Computed properties of Nb6MoW2Pt3 (Immm)

Nb6MoW2Pt3 was modelled from Hf2MoPt (Fm-3m) by replacing Hf by Nb, then replacing 66.7% of the Mo by W in an ordered pattern.

Structure relaxed by PBEsol in a DFT program. Relaxed separately: the machine-learned potential PET-OMat-S and r2SCAN.

Computing times, on virtual CPUs of a shared AMD EPYC server
Method | k-points | One run
PBEsol | 7×7×7 | 88 s on 1 CPU
r2SCAN | 7×7×7 | 72 s on 1 CPU
PET-OMat-S | n/a | under 1 s on 1 CPU
One run is the wall time to compute the 12-atom cell from scratch, at fixed geometry with those k-points, plus any analysis of its bands, orbitals and charges, which differs between methods.

The density of states is a broadened average over interpolated bands, and can be 20% or more from the value at the Fermi level itself.

Property | Method and value
Formation energy (eV/atom) | PBEsol gives −0.180, PET-OMat-S gives −0.161, r2SCAN gives −0.198
Volume per atom (Å³) | PBEsol gives 16.45, PET-OMat-S gives 17.07, r2SCAN gives 16.79
Bulk modulus (GPa) | PET-OMat-S gives 211
Density of states within 0.4 eV of E_F (states/eV per atom) | PBEsol gives 1.00, r2SCAN gives 0.97

It has no band gap in PBEsol.

At 0 K, PBEsol finds it unstable against strain.

The crystal is orthorhombic (Immm). Its primitive cell in extended XYZ format, in Å:
12
Lattice="3.2021 0 -3.2021 0 6.3945 0 3.2178 3.1972 6.4199" pbc="T T T"
W 0.001 6.394 0.001
W 3.212 6.394 3.212
Mo 3.207 3.197 0.005
Nb 1.606 1.574 1.606
Nb 4.794 8.003 4.794
Nb 4.838 4.806 1.636
Nb 4.794 4.786 4.794
Nb 4.838 7.983 1.636
Nb 1.606 4.82 1.606
Pt 3.139 3.197 3.139
Pt 3.207 6.394 0.005
Pt 0.074 3.197 0.074